Relaxed structures: Nb2VW

Films of Nb2VW with (110) faces were cut to different thicknesses. Each has the bulk's composition, and bare surfaces. The in-plane lattice was held at the bulk's, and all atoms relaxed.

Nb2VW (Fm-3m), relaxed in PBEsol:
{"group": "Fm-3m", "cell": {"a": 6.343}, "sites": [["Nb", "8c", 0.25, 0.25, 0.25], ["V", "4a", 0, 0, 0], ["W", "4b", 0, 0, 0.5]]}

Nb2VW (Fm-3m), relaxed in r2SCAN+SOC:
{"group": "Fm-3m", "cell": {"a": 6.394}, "sites": [["Nb", "8c", 0.25, 0.25, 0.25], ["V", "4a", 0, 0, 0], ["W", "4b", 0, 0, 0.5]]}

The (110) surface of Nb2VW (Fm-3m), 4.5 Å film, relaxed in r2SCAN:
8
Lattice="4.5207 0 0 0 6.3933 0 0 0 15.2426" pbc="T T F"
Nb 0 1.581 6.46
Nb 0 4.812 6.46
W 2.26 0 6.73
V 2.26 3.197 6.722
V 0 0 8.52
W 0 3.197 8.512
Nb 2.26 1.615 8.782
Nb 2.26 4.778 8.782

The (110) surface of Nb2VW (Fm-3m), 4.5 Å film, relaxed in PBEsol:
8
Lattice="4.485 0 0 0 6.3428 0 0 0 15.2426" pbc="T T F"
Nb 0 1.573 6.477
Nb 0 4.77 6.477
W 2.243 0 6.713
V 2.243 3.171 6.717
V 0 0 8.525
W 0 3.171 8.53
Nb 2.243 1.598 8.766
Nb 2.243 4.745 8.766

The (110) surface of Nb2VW (Fm-3m), 6.7 Å film, relaxed in r2SCAN:
12
Lattice="4.5207 0 0 0 6.3933 0 0 0 17.4852" pbc="T T F"
Nb 0 1.597 6.485
Nb 0 4.796 6.485
W 2.26 0 6.581
V 2.26 3.197 6.58
V 0 0 8.743
Nb 2.26 1.59 8.743
W 0 3.197 8.743
Nb 2.26 4.803 8.743
W 2.26 0 10.905
V 2.26 3.197 10.905
Nb 0 1.597 11
Nb 0 4.796 11

The (110) surface of Nb2VW (Fm-3m), 6.7 Å film, relaxed in PBEsol:
12
Lattice="4.485 0 0 0 6.3428 0 0 0 17.4852" pbc="T T F"
Nb 0 1.584 6.5
Nb 0 4.759 6.5
W 2.243 0 6.592
V 2.243 3.171 6.601
V 0 0 8.743
Nb 2.243 1.579 8.743
W 0 3.171 8.743
Nb 2.243 4.764 8.743
W 2.243 0 10.894
V 2.243 3.171 10.884
Nb 0 1.584 10.985
Nb 0 4.759 10.985

The (110) surface of Nb2VW (Fm-3m), 9.0 Å film, relaxed in r2SCAN:
16
Lattice="4.5207 0 0 0 6.3933 0 0 0 19.7278" pbc="T T F"
Nb 0 1.595 6.519
Nb 0 4.798 6.519
W 2.26 0 6.63
V 2.26 3.197 6.628
V 0 0 8.701
Nb 2.26 1.594 8.741
W 0 3.197 8.707
Nb 2.26 4.799 8.741
W 2.26 0 11.02
Nb 0 1.602 10.986
V 2.26 3.197 11.026
Nb 0 4.791 10.986
V 0 0 13.099
W 0 3.197 13.097
Nb 2.26 1.601 13.209
Nb 2.26 4.792 13.209

The (110) surface of Nb2VW (Fm-3m), 9.0 Å film, relaxed in PBEsol:
16
Lattice="4.485 0 0 0 6.3428 0 0 0 19.7278" pbc="T T F"
Nb 0 1.582 6.539
Nb 0 4.761 6.539
W 2.243 0 6.639
V 2.243 3.171 6.645
V 0 0 8.711
Nb 2.243 1.583 8.746
W 0 3.171 8.719
Nb 2.243 4.76 8.746
W 2.243 0 11.008
Nb 0 1.589 10.981
V 2.243 3.171 11.017
Nb 0 4.754 10.981
V 0 0 13.083
W 0 3.171 13.089
Nb 2.243 1.589 13.189
Nb 2.243 4.754 13.189

The (110) surface of Nb2VW (Fm-3m), 9.0 Å film, relaxed in r2SCAN+SOC:
16
Lattice="4.5209 0 0 0 6.3936 0 0 0 19.7278" pbc="T T F"
Nb 0 1.595 6.518
Nb 0 4.799 6.518
W 2.26 0 6.629
V 2.26 3.197 6.627
V 0 0 8.7
Nb 2.26 1.595 8.742
W 0 3.197 8.707
Nb 2.26 4.799 8.742
W 2.26 0 11.02
Nb 0 1.602 10.986
V 2.26 3.197 11.027
Nb 0 4.792 10.986
V 0 0 13.101
W 0 3.197 13.099
Nb 2.26 1.602 13.21
Nb 2.26 4.791 13.21
